Relaxed structures: Ir3Cu

The amount of Rh in Ir3Cu was varied, by putting it in place of one Ir atom (next to 12 Ir) in cells of 32, 16 and 8 atoms. In each cell the atoms and the lattice relaxed.

Ir3Cu (P4/mmm), relaxed in SOGGA (VASP):
{"group": "P4/mmm", "cell": {"a": 2.701, "c": 7.319}, "sites": [["Cu", "1b", 0, 0, 0.5], ["Ir", "1a", 0, 0, 0], ["Ir", "2h", 0.5, 0.5, 0.2541]]}

Ir3Cu (P4/mmm), relaxed in LDA (Quantum ESPRESSO):
{"group": "P4/mmm", "cell": {"a": 2.695, "c": 7.268}, "sites": [["Cu", "1b", 0, 0, 0.5], ["Ir", "1a", 0, 0, 0], ["Ir", "2h", 0.5, 0.5, 0.2553]]}

Ir3Cu (P4/mmm), relaxed in LAK (VASP):
{"group": "P4/mmm", "cell": {"a": 2.744, "c": 7.484}, "sites": [["Cu", "1b", 0, 0, 0.5], ["Ir", "1a", 0, 0, 0], ["Ir", "2h", 0.5, 0.5, 0.2516]]}

Ir3Cu (P4/mmm), relaxed in HSE06 (our DFT code):
{"group": "P4/mmm", "cell": {"a": 2.71, "c": 7.357}, "sites": [["Cu", "1b", 0, 0, 0.5], ["Ir", "1a", 0, 0, 0], ["Ir", "2h", 0.5, 0.5, 0.2512]]}

Rh substituting for Ir (next to 12 Ir) in Ir3Cu (P4/mmm), 4.17% Rh, relaxed in r2SCAN (our DFT code):
{"group": "I4/mmm", "cell": {"a": 7.678, "c": 14.756}, "sites": [["Cu", "4d", 0, 0.5, 0.25], ["Cu", "4e", 0, 0, 0.2497], ["Cu", "8f", 0.25, 0.25, 0.25], ["Ir", "2b", 0, 0, 0.5], ["Ir", "4c", 0, 0.5, 0], ["Ir", "8h", 0.2496, 0.2496, 0.5], ["Ir", "16n", 0, 0.2497, 0.1266], ["Ir", "16n", 0, 0.2501, 0.3731], ["Rh", "2a", 0, 0, 0]]}

Rh substituting for Ir (next to 12 Ir) in Ir3Cu (P4/mmm), 8.33% Rh, relaxed in r2SCAN (our DFT code):
{"group": "I4/mmm", "cell": {"a": 5.432, "c": 14.716}, "sites": [["Cu", "4d", 0, 0.5, 0.25], ["Cu", "4e", 0, 0, 0.2503], ["Ir", "2b", 0, 0, 0.5], ["Ir", "4c", 0, 0.5, 0], ["Ir", "16m", 0.2496, 0.2496, 0.127], ["Rh", "2a", 0, 0, 0]]}

Rh substituting for Ir (next to 12 Ir) in Ir3Cu (P4/mmm), 16.7% Rh, relaxed in r2SCAN (our DFT code):
{"group": "I4/mmm", "cell": {"a": 3.83, "c": 14.775}, "sites": [["Cu", "4e", 0, 0, 0.2493], ["Ir", "2b", 0, 0, 0.5], ["Ir", "8g", 0, 0.5, 0.1266], ["Rh", "2a", 0, 0, 0]]}
